Relaxed structures: WTi3O8

In WTi3O8, one Ti atom in 6 (site 1 of 2) was replaced by V, Hf or Ta. All runs used one cell of 24 atoms, in which the atoms and the lattice relaxed.

WTi3O8 (Cmmm), relaxed in PBE (SIESTA):
{"group": "Cmmm", "cell": {"a": 6.589, "b": 6.708, "c": 5.927}, "sites": [["O", "4g", 0.1973, 0, 0], ["O", "4h", 0.2003, 0, 0.5], ["O", "8n", 0, 0.3006, 0.256], ["Ti", "2b", 0, 0.5, 0], ["Ti", "4k", 0, 0, 0.2443], ["W", "2c", 0, 0.5, 0.5]]}

Hf substituting for Ti (site 1 of 2) in WTi3O8 (Cmmm), 1 in 6, relaxed in PBEsol (VASP):
{"group": "Immm", "cell": {"a": 6.584, "b": 6.696, "c": 11.822}, "sites": [["Hf", "2b", 0, 0.5, 0.5], ["O", "4e", 0.1908, 0, 0], ["O", "4f", 0.1972, 0, 0.5], ["O", "8l", 0, 0.2933, 0.1268], ["O", "8l", 0, 0.2993, 0.3659], ["O", "8m", 0.2022, 0, 0.2509], ["Ti", "2d", 0, 0.5, 0], ["Ti", "4i", 0, 0, 0.1237], ["Ti", "4i", 0, 0, 0.3775], ["W", "4j", 0, 0.5, 0.2396]]}

Hf substituting for Ti (site 1 of 2) in WTi3O8 (Cmmm), 1 in 6, relaxed in PBE (SIESTA):
{"group": "Immm", "cell": {"a": 6.637, "b": 6.748, "c": 11.971}, "sites": [["Hf", "2b", 0, 0.5, 0.5], ["O", "4e", 0.1899, 0, 0], ["O", "4f", 0.1964, 0, 0.5], ["O", "8l", 0, 0.2945, 0.127], ["O", "8l", 0, 0.2998, 0.3656], ["O", "8m", 0.2019, 0, 0.2509], ["Ti", "2d", 0, 0.5, 0], ["Ti", "4i", 0, 0, 0.1239], ["Ti", "4i", 0, 0, 0.3774], ["W", "4j", 0, 0.5, 0.2397]]}

Ta substituting for Ti (site 1 of 2) in WTi3O8 (Cmmm), 1 in 6, relaxed in PBEsol (VASP):
{"group": "Immm", "cell": {"a": 6.579, "b": 6.74, "c": 11.692}, "sites": [["O", "4e", 0.1988, 0, 0], ["O", "4f", 0.1981, 0, 0.5], ["O", "8l", 0, 0.2926, 0.1268], ["O", "8l", 0, 0.3005, 0.3722], ["O", "8m", 0.2027, 0, 0.2495], ["Ta", "2b", 0, 0.5, 0.5], ["Ti", "2d", 0, 0.5, 0], ["Ti", "4i", 0, 0, 0.1254], ["Ti", "4i", 0, 0, 0.3781], ["W", "4j", 0, 0.5, 0.2397]]}

Ta substituting for Ti (site 1 of 2) in WTi3O8 (Cmmm), 1 in 6, relaxed in PBE (SIESTA):
{"group": "Immm", "cell": {"a": 6.623, "b": 6.792, "c": 11.838}, "sites": [["O", "4e", 0.1985, 0, 0], ["O", "4f", 0.1976, 0, 0.5], ["O", "8l", 0, 0.2932, 0.127], ["O", "8l", 0, 0.3027, 0.3729], ["O", "8m", 0.2023, 0, 0.2498], ["Ta", "2b", 0, 0.5, 0.5], ["Ti", "2d", 0, 0.5, 0], ["Ti", "4i", 0, 0, 0.1256], ["Ti", "4i", 0, 0, 0.3781], ["W", "4j", 0, 0.5, 0.2387]]}
